Relaxed structures: MoReS2Se2

In MoReS2Se2, every Re atom was replaced by Ta or W. Each began in the structure of MoReS2Se2, and the atoms and the lattice relaxed within its symmetry.

MoReS2Se2 (P3m1), spin-polarized, unstable to distortion according to a learned potential, relaxed in PBE+D3(BJ) (VASP):
{"group": "P3m1", "cell": {"a": 3.223, "c": 24.531}, "sites": [["Mo", "1a", 0, 0, 0.1256], ["Mo", "1c", "2/3", "1/3", 0.8641], ["Re", "1a", 0, 0, 0.6246], ["Re", "1c", "2/3", "1/3", 0.3873], ["S", "1a", 0, 0, 0.4472], ["S", "1a", 0, 0, 0.8019], ["S", "1c", "2/3", "1/3", 0.5632], ["S", "1c", "2/3", "1/3", 0.6856], ["Se", "1a", 0, 0, 0.3151], ["Se", "1a", 0, 0, 0.9339], ["Se", "1c", "2/3", "1/3", 0.0565], ["Se", "1c", "2/3", "1/3", 0.195]]}

MoTaS2Se2 (P3m1), relaxed in PBE+D3(BJ) (VASP):
{"group": "P3m1", "cell": {"a": 3.291, "c": 24.679}, "sites": [["Mo", "1a", 0, 0, 0.1242], ["Mo", "1c", "2/3", "1/3", 0.8666], ["S", "1a", 0, 0, 0.4465], ["S", "1a", 0, 0, 0.8058], ["S", "1c", "2/3", "1/3", 0.5619], ["S", "1c", "2/3", "1/3", 0.6891], ["Se", "1a", 0, 0, 0.3131], ["Se", "1a", 0, 0, 0.9348], ["Se", "1c", "2/3", "1/3", 0.0565], ["Se", "1c", "2/3", "1/3", 0.1919], ["Ta", "1a", 0, 0, 0.6254], ["Ta", "1c", "2/3", "1/3", 0.3841]]}

MoWS2Se2 (P3m1), relaxed in PBE+D3(BJ) (VASP):
{"group": "P3m1", "cell": {"a": 3.213, "c": 24.882}, "sites": [["Mo", "1a", 0, 0, 0.1247], ["Mo", "1c", "2/3", "1/3", 0.8662], ["S", "1a", 0, 0, 0.4457], ["S", "1a", 0, 0, 0.8047], ["S", "1c", "2/3", "1/3", 0.5629], ["S", "1c", "2/3", "1/3", 0.6878], ["Se", "1a", 0, 0, 0.3145], ["Se", "1a", 0, 0, 0.935], ["Se", "1c", "2/3", "1/3", 0.0564], ["Se", "1c", "2/3", "1/3", 0.193], ["W", "1a", 0, 0, 0.6253], ["W", "1c", "2/3", "1/3", 0.3838]]}

MoTaS2Se2 (P3m1), held on the lattice of MoReS2Se2, relaxed in PBE+D3(BJ) (VASP):
{"group": "P3m1", "cell": {"a": 3.223, "c": 24.53}, "sites": [["Mo", "1a", 0, 0, 0.1242], ["Mo", "1c", "2/3", "1/3", 0.8662], ["S", "1a", 0, 0, 0.4481], ["S", "1a", 0, 0, 0.8042], ["S", "1c", "2/3", "1/3", 0.5607], ["S", "1c", "2/3", "1/3", 0.6903], ["Se", "1a", 0, 0, 0.3121], ["Se", "1a", 0, 0, 0.9357], ["Se", "1c", "2/3", "1/3", 0.0553], ["Se", "1c", "2/3", "1/3", 0.1933], ["Ta", "1a", 0, 0, 0.6255], ["Ta", "1c", "2/3", "1/3", 0.3844]]}
